Relaxed structures: Ti5CN4

The amount of Mn in Ti5CN4 was varied, by putting it in place of one Ti atom (next to 2 C and 4 N) in cells of 30 and 10 atoms. In each cell the atoms and the lattice relaxed.

Mn substituting for Ti (next to 2 C and 4 N) in Ti5CN4 (I4/m), 6.67% Mn, spin-polarized, relaxed in PBE (VASP):
{"group": "I4/m", "cell": {"a": 6.744, "c": 12.712}, "sites": [["C", "2b", 0, 0, 0.5], ["C", "4e", 0, 0, 0.1639], ["Mn", "2a", 0, 0, 0], ["N", "8h", 0.1008, 0.3006, 0], ["N", "16i", 0.1011, 0.3, 0.3332], ["Ti", "4e", 0, 0, 0.3345], ["Ti", "8h", 0.1084, 0.2982, 0.5], ["Ti", "16i", 0.098, 0.2976, 0.1659]]}

Mn substituting for Ti (next to 2 C and 4 N) in Ti5CN4 (I4/m), 20% Mn, spin-polarized, relaxed in PBE (VASP):
{"group": "I4/m", "cell": {"a": 6.759, "c": 4.207}, "sites": [["C", "2a", 0, 0, 0], ["Mn", "2b", 0, 0, 0.5], ["N", "8h", 0.1029, 0.6976, 0.5], ["Ti", "8h", 0.1043, 0.7032, 0]]}
